Relaxed structures: HfC

In HfC, every Hf atom was replaced by Zr, Nb or W. Each began in the structure of HfC, and the atoms and the lattice relaxed within its symmetry.

NbC (P63/mmc), relaxed in PBE (VASP):
{"group": "P6_3/mmc", "cell": {"a": 3.146, "c": 5.544}, "sites": [["C", "2d", "1/3", "2/3", 0.75], ["Nb", "2a", 0, 0, 0]]}

WC (P63/mmc), relaxed in PBE (VASP):
{"group": "P6_3/mmc", "cell": {"a": 2.92, "c": 5.758}, "sites": [["C", "2d", "1/3", "2/3", 0.75], ["W", "2a", 0, 0, 0]]}

WC (P63/mmc), held on the lattice of HfC, relaxed in PBE (VASP):
{"group": "P6_3/mmc", "cell": {"a": 3.263, "c": 5.758}, "sites": [["C", "2d", "1/3", "2/3", 0.75], ["W", "2a", 0, 0, 0]]}
